EuCu5InAl6 (Imm2)

The starting structure is that of YCu5Al7 (Imm2), with Y replaced by Eu, and the Al on one of its sites replaced by In.

Method
VASP relaxed the atoms and the lattice in PBE+U, with PBE PAW potentials (Al, Cu, In_d, Eu), a 520 eV cutoff, Gaussian smearing of 0.1 eV, U = 6 eV on Eu f and 4×4×4 k-points along the computed cell's own vectors. The spins are collinear and spin–orbit coupling is left out, so no moment has an orbital part. An atom's moment is the part within a sphere round it, so the atoms' moments needn't add up to the cell's. In a test, a search of spin orders like the one below ended with antiparallel spins for three in four known antiferromagnets, and with parallel ones for seven in eight ferromagnets.

Computing times, on virtual CPUs of a shared Intel Xeon server
Method | k-points | Work | Runs | Total CPU time
PBE+U (VASP) | 4×4×4 | 1 cell of 26 atoms, relaxed | 9 | 43 h
A total includes any relaxation, mostly from another method's geometry, and further runs for band edges, spin states, other properties or references, whose cells and meshes can differ.

The PBE+U formation energy is against the pure elements, each relaxed by the same method, and has no fitted corrections. In a test on known compounds, such values lay typically 0.05 eV per atom from measured enthalpies, and over 0.18 in one case of ten. It doesn't show whether the crystal is stable against other compounds.

Structure
The crystal is orthorhombic (Imm2). Its 26-atom cell in extended XYZ format, in Å:
26
Lattice="-2.6066 4.4845 -4.4386 2.6066 -4.4845 -4.4386 -7.8198 -4.4845 -4.4386" pbc="T T T"
Al 0 0 -3.055
Al -5.213 -3.118 -8.947
Al -5.213 -5.851 -8.947
Al -5.213 -4.484 -6.487
Al -5.213 -2.617 -4.36
Al -7.82 -1.868 -8.799
Al -2.607 -4.484 -7.494
Al -2.607 1.367 -4.508
Al -2.607 -1.367 -4.508
Al 0 -4.484 -6.487
Al 0 -2.617 -4.36
Al -2.607 -1.868 -8.799
Cu -3.896 -2.326 -6.65
Cu -6.53 -2.326 -6.65
Cu -3.896 -6.643 -6.65
Cu -6.53 -6.643 -6.65
Cu -7.82 0 -6.877
Cu -1.29 2.158 -2.211
Cu -1.317 -2.326 -6.65
Cu -1.29 -2.158 -2.211
Cu -1.317 -6.643 -6.65
Cu -2.607 0 -6.877
In 0 0 -5.806
In -5.213 0 -5.806
Eu 0 0 -0.016
Eu -2.607 -4.484 -4.455

Spin moments in μB, in the same order of atoms:
PBE+U: 0.00 0.00 0.00 0.00 0.00 0.00 0.00 0.00 0.00 0.00 0.00 0.00 0.00 0.00 0.00 0.00 0.00 0.00 0.00 0.00 0.00 0.00 0.00 0.00 6.69 −6.69

Results
Net spin moment of the 26-atom cell: PBE+U gives 0.00 μB
Formation energy: PBE+U gives −0.247 eV/atom
Volume: PBE+U gives 15.96 Å³ per atom

In PBE+U the state given has antiparallel spins that cancel, and no gap or one of under 0.1 eV. Its spins started with sizes of 7 μB on Eu. The cell was doubled to hold this order. The crystal was first relaxed from a start with parallel spins, and two other patterns of signs were then tried at that geometry. The lower lay 5 meV per atom of Eu below the first state, so it was relaxed in its turn and is the one given. The first had parallel spins, with a net moment of 14.11 μB for this cell. So small a difference leaves the true order open. The relaxation kept the symmetry of the atoms and their starting spins. Any distortions of under 0.02 Å were then averaged out.